SnAu2H8 (P-1)

This crystal was modelled from SnAu2F8 (P-1) by replacing F by H.

Structure relaxed by r2SCAN+D3(BJ) in the program VASP. Relaxed separately: rev-vdW-DF2 (VASP).

Computing times, on virtual CPUs of a shared Intel Xeon server
Method | k-points | One run
r2SCAN+D3(BJ) (VASP) | 7×6×6 | not given
r2SCAN+D3(BJ) (GPAW) | 7×6×6 | 5.1 min on 8 CPUs
rev-vdW-DF2 (VASP) | 7×6×6 | not given
HSE06+D3(BJ) (VASP) | 8×6×6 | not given
One run is the wall time to compute the 11-atom cell from scratch, at fixed geometry with those k-points, plus any analysis of its bands, orbitals and charges, which differs between methods. HSE06+D3(BJ) (VASP) takes its exact exchange from every second k-point along each axis.

An atom moved by 1.3 Å as the cell relaxed, so its bonds may not be those that it was built with. The cell's proportions changed by 63% as it relaxed. The density of states is a broadened average over interpolated bands, and can be 20% or more from the value at the Fermi level itself.

The crystal is triclinic (P-1). Its primitive cell in POSCAR format:
SnAu2H8
1.0
5.0336 -0.5793 0.0559
-2.4182 4.3389 0.1704
-1.325 -0.3069 5.9505
H Sn Au
8 1 2
Direct
0.3091 0.0239 0.8201
0.6909 0.9761 0.1799
0.1486 0.4057 0.9033
0.8514 0.5943 0.0967
0.1556 0.4281 0.4648
0.8444 0.5719 0.5352
0.3469 0.1613 0.2753
0.6531 0.8387 0.7247
0 0 0
0.261 0.7336 0.6578
0.739 0.2664 0.3422

Formation energy (eV/atom): r2SCAN+D3(BJ) gives 0.318, rev-vdW-DF2 gives 0.345
Volume per atom (Å³): r2SCAN+D3(BJ) gives 11.13, rev-vdW-DF2 gives 11.39
Density of states within 0.4 eV of E_F (states/eV per atom): r2SCAN+D3(BJ) gives 0.03, rev-vdW-DF2 gives 0.06

It has no band gap in r2SCAN+D3(BJ), and the states at the Fermi level are mainly Au d and H s. It has none in HSE06+D3(BJ) either.

In r2SCAN+D3(BJ) it is unstable against its elements.